Crystal record: MnRh6Cd3In2 (Cmmm)

MnRh6Cd3In2 was built from MnRh6In5 (Cmmm) by replacing 60% of the In by Cd in an ordered pattern.

Method
r2SCAN: meta-GGA DFT (VASP), gave the structure
PBEsol: plane-wave DFT (VASP), relaxed for itself
PET-OMat-S: machine-learned potential, relaxed for itself

Computing times, on virtual CPUs of a shared Intel Xeon server
Method | k-points | One run
r2SCAN (VASP) | 8×8×5 | not given
r2SCAN (GPAW) | 8×8×5 | 19 min on 8 CPUs
PBEsol (VASP) | 8×8×5 | not given
PET-OMat-S | n/a | under 1 s on 1 CPU
PBEsol+DMFT (w2dynamics) | 8×6×8 | not given
One run is the wall time to compute the 12-atom cell from scratch, at fixed geometry with those k-points, plus any analysis of its bands, orbitals and charges, which differs between methods. DMFT's k-points and times are for primitive cells, which can have fewer atoms, and one run covers its bands and all the iterations of its loop.

r2SCAN tends to overstate a metal's moments. The formation energy's elemental references include antiferromagnetic fcc Mn. The density of states is a broadened average over interpolated bands, and can be 20% or more from the value at the Fermi level itself. The spins were started parallel, and another order may lie lower.

Properties
Property | r2SCAN | PBEsol | PET-OMat-S
Formation energy (eV/atom) | −0.306 | −0.184 | −0.189
Spin moment per atom (μB) | 0.40 | 0.35 | n/a
Volume per atom (Å³) | 16.07 | 15.66 | 16.39
Bulk modulus (GPa) | n/a | n/a | 138
Density of states within 0.4 eV of E_F (states/eV per atom) | 0.55 | 0.60 | n/a

It has no band gap in r2SCAN, and the states at the Fermi level are mainly Rh d. Dynamical mean-field theory (PBEsol+DMFT in w2dynamics; U = 6 eV and J = 0.76 eV on Mn d; U = 4.5 eV and J = 0.67 eV on Rh d) describes the paramagnet at 600 K. Such results depend on U and J. The paramagnet is a metal whose carriers scatter off the localised d electrons of Mn, so no mass enhancement is given. It has unscreened d moments of up to 4.1 μB.

Stability
At 0 K, PET-OMat-S finds no imaginary vibration in a supercell of 24 atoms. Its r2SCAN energy of mixing from MnRh6In5 and MnRh6Cd5 in the Cmmm structure is −21 meV/atom.

Structure
The crystal is orthorhombic (Cmmm). Its primitive cell in POSCAR format:
MnRh6Cd3In2
1.0
2.243 -6.7485 0
2.243 6.7485 0
0 0 6.371
Mn Rh Cd In
1 6 3 2
Direct
0 0 0
0.5 0.5 0.2425
0.5 0.5 0.7575
0.8345 0.1655 0.2519
0.1655 0.8345 0.7481
0.1655 0.8345 0.2519
0.8345 0.1655 0.7481
0 0 0.5
0.6671 0.3329 0
0.3329 0.6671 0
0.6641 0.3359 0.5
0.3359 0.6641 0.5